Monoclinic InSbS from first principles

The starting structure is a calculated one from the Alexandria database (agm005605662).

We optimised the atoms and lattice with plane-wave HSE06+D3 in VASP, keeping the symmetry. For comparison we relaxed it with r2SCAN+D3(BJ) (VASP) and the machine-learned potential SevenNet-l3i5+D3(BJ).

Computing times, on virtual CPUs of a shared Intel Xeon server
Method | k-points | One run
HSE06+D3 (VASP) | 4×4×2 | not given
r2SCAN+D3(BJ) (VASP) | 7×7×4 | not given
r2SCAN (GPAW) | 7×7×4 | 6.5 min on 8 CPUs
TASK (VASP) | 7×7×4 | not given
HSE12 (VASP) | 4×4×2 | not given
SevenNet-l3i5+D3(BJ) | n/a | under 1 s on 1 CPU
One run is the wall time to compute the 6-atom cell from scratch, at fixed geometry with those k-points, plus any analysis of its bands, orbitals and charges, which differs between methods. Semilocal runs correct the energies, forces and stresses of HSE06+D3 (VASP) and HSE12 (VASP) for a coarse k-mesh, and a single run's time leaves them out.

Spin-orbit coupling is left out of the properties listed below, though the crystal holds Sb. The formation energy's elemental references include the S8 molecule. HSE06+D3 (VASP): In tests on layered crystals, this functional mostly had a layer's own lattice within 1%, but put the layers 2 to 3% too far apart. The HSE06+D3 k-mesh is coarse, which can put its gap about 0.05 eV off.

The crystal is monoclinic, Cm (No. 8), with a = 12.755 Å, b = 4.007 Å, c = 7.350 Å, β = 116.7°. Its sites are S 2a (0.4453, 0, 0.755), 2a (0.6428, 0, 0.431); In 2a (0.0005, 0, 0.998), 2a (0.2277, 0, 0.641); Sb 2a (0.2316, 0, 0.029), 2a (0.8898, 0, 0.259).

At 0 K, SevenNet-l3i5+D3(BJ) finds no imaginary vibration in a supercell of 48 atoms.

Band gap (eV): HSE06+D3 gives 1.38, r2SCAN+D3(BJ) gives 0.99
Formation energy (eV/atom): r2SCAN+D3(BJ) gives −0.452, SevenNet-l3i5+D3(BJ) gives −0.340
Volume per atom (Å³): HSE06+D3 gives 27.97, r2SCAN+D3(BJ) gives 27.76, SevenNet-l3i5+D3(BJ) gives 26.98
Bulk modulus (GPa): SevenNet-l3i5+D3(BJ) gives 32
Harmonic-mean electron mass (m_e): HSE06+D3 gives 0.208, r2SCAN+D3(BJ) gives 0.216
Harmonic-mean hole mass (m_e): HSE06+D3 gives 0.52, r2SCAN+D3(BJ) gives 0.50

In HSE06+D3 the gap is indirect. LDA in the program GPAW disagrees on the band gap, giving 0.51 eV. Rev-vdW-DF2 in the program VASP disagrees on the band gap, giving 0.54 eV.